Relaxed structures: In2GaTe3

One point defect at a time was put into In2GaTe3: In vacancy; N interstitial; H interstitial. The perfect cell has 24 atoms. Its lattice was held, and the atoms relaxed.

A neutral In vacancy in In2GaTe3 (P-3m1), 24-atom cell, relaxed in r2SCAN (VASP):
{"group": "P3m1", "cell": {"a": 8.645, "c": 10.635}, "sites": [["Ga", "1b", "1/3", "2/3", 0.9841], ["Ga", "3d", 0.3282, 0.1641, 0.9974], ["In", "1c", "2/3", "1/3", 0.3341], ["In", "3d", 0.1668, 0.3335, 0.3275], ["In", "3d", 0.5008, 0.0016, 0.6736], ["Te", "1a", 0, 0, 0.164], ["Te", "1b", "1/3", "2/3", 0.5007], ["Te", "1c", "2/3", "1/3", 0.8396], ["Te", "3d", 0.001, 0.5005, 0.1636], ["Te", "3d", 0.1699, 0.3399, 0.8447], ["Te", "3d", 0.3361, 0.1681, 0.4945]]}

A neutral In vacancy in In2GaTe3 (P-3m1), 24-atom cell, relaxed in PBE (VASP):
{"group": "P3m1", "cell": {"a": 8.714, "c": 10.739}, "sites": [["Ga", "1b", "1/3", "2/3", 0.9854], ["Ga", "3d", 0.3286, 0.1643, 0.9979], ["In", "1c", "2/3", "1/3", 0.3346], ["In", "3d", 0.1668, 0.3335, 0.3276], ["In", "3d", 0.5008, 0.0016, 0.6734], ["Te", "1a", 0, 0, 0.1625], ["Te", "1b", "1/3", "2/3", 0.5002], ["Te", "1c", "2/3", "1/3", 0.8415], ["Te", "3d", 0.0011, 0.5005, 0.1619], ["Te", "3d", 0.17, 0.34, 0.8462], ["Te", "3d", 0.3363, 0.1681, 0.4938]]}

A neutral N interstitial in In2GaTe3 (P-3m1), 24-atom cell, relaxed in r2SCAN (VASP):
25
Lattice="4.3224 -7.4866 0 4.3224 7.4866 0 0 0 10.6347" pbc="T T T"
Ga 6.459 -3.729 0.028
Ga 4.471 0.226 0.099
Ga 6.363 3.502 0.099
Te 2.149 1.196 1.647
Te 4.362 5.027 1.647
Te 4.37 -2.523 1.81
Te 6.556 1.206 1.854
In 4.321 2.496 3.357
In 4.388 -4.938 3.536
In 6.47 -1.331 3.536
In 2.147 -1.24 3.45
Te 8.588 0.033 5.251
Te 2.265 3.684 5.309
Te 2.148 -3.686 5.38
Te 4.267 -0.017 5.38
In 4.455 -2.572 6.987
In 6.427 1.28 7.141
In 1.999 1.066 7.268
In 4.399 5.222 7.268
N 1.253 -0.723 8.534
Te 4.296 2.511 8.945
Te 4.288 -4.981 8.98
Te 6.457 -1.223 8.98
Te 2.864 -1.654 9.329
Ga 0.136 -0.078 10.09

A neutral N interstitial in In2GaTe3 (P-3m1), 24-atom cell, relaxed in PBE (VASP):
25
Lattice="4.3572 -7.5469 0 4.3572 7.5469 0 0 0 10.7393" pbc="T T T"
Ga 6.507 -3.757 0.025
Ga 4.5 0.239 0.13
Ga 6.4 3.53 0.13
Te 2.132 1.192 1.627
Te 4.391 5.105 1.627
Te 4.397 -2.539 1.81
Te 6.644 1.195 1.857
In 4.361 2.514 3.345
In 2.159 -1.246 3.491
In 4.424 -4.961 3.593
In 6.508 -1.351 3.593
Te 8.657 0.033 5.308
Te 2.154 -3.717 5.427
Te 4.296 -0.007 5.427
Te 2.31 3.698 5.362
In 4.498 -2.597 7.019
In 6.478 1.291 7.209
In 2.016 1.071 7.355
In 4.438 5.265 7.355
N 1.284 -0.741 8.645
Te 4.325 2.534 9.032
Te 4.31 -5.02 9.072
Te 6.502 -1.222 9.072
Te 2.919 -1.685 9.427
Ga 0.143 -0.083 10.203

A neutral H interstitial in In2GaTe3 (P-3m1), 24-atom cell, relaxed in r2SCAN (VASP):
25
Lattice="4.3224 -7.4866 0 4.3224 7.4866 0 0 0 10.6347" pbc="T T T"
Ga 4.236 0.696 0.18
Te 4.236 4.923 1.641
Te 4.236 -2.653 1.702
Te 2.086 1.211 1.662
Te 6.386 1.211 1.662
In 2.085 -1.318 3.375
In 6.387 -1.318 3.375
In 4.236 2.471 3.482
In 4.236 -4.91 3.558
Te 4.236 -0.086 5.249
Te 8.558 -0.062 5.178
Te 6.427 -3.807 5.303
Te 6.367 3.679 5.303
In 4.236 5.088 7.017
In 4.236 -2.533 7.14
In 2.067 1.163 7.1
In 6.405 1.163 7.1
Te 4.236 -5.063 8.841
Te 1.993 -1.371 8.77
Te 6.479 -1.371 8.77
Te 4.236 2.442 8.82
H 4.236 -0.751 10.289
Ga 8.558 -0.084 10.549
Ga 6.338 -3.727 10.553
Ga 6.456 3.76 10.553

A neutral H interstitial in In2GaTe3 (P-3m1), 24-atom cell, relaxed in PBE (VASP):
25
Lattice="4.3572 -7.5469 0 4.3572 7.5469 0 0 0 10.7393" pbc="T T T"
Ga 4.27 0.683 0.178
Te 4.27 4.962 1.648
Te 4.27 -2.671 1.703
Te 2.095 1.221 1.673
Te 6.445 1.221 1.673
In 2.105 -1.333 3.41
In 6.436 -1.333 3.41
In 4.27 2.492 3.513
In 4.27 -4.933 3.603
Te 8.627 -0.052 5.223
Te 4.27 -0.082 5.297
Te 6.485 -3.829 5.362
Te 6.413 3.718 5.362
In 4.27 5.15 7.089
In 4.27 -2.55 7.21
In 2.084 1.172 7.168
In 6.456 1.172 7.168
Te 4.27 -5.104 8.94
Te 2.012 -1.383 8.873
Te 6.528 -1.383 8.873
Te 4.27 2.473 8.917
H 4.27 -0.779 10.364
Ga 6.403 -3.778 10.655
Ga 8.627 -0.08 10.654
Ga 6.495 3.769 10.655
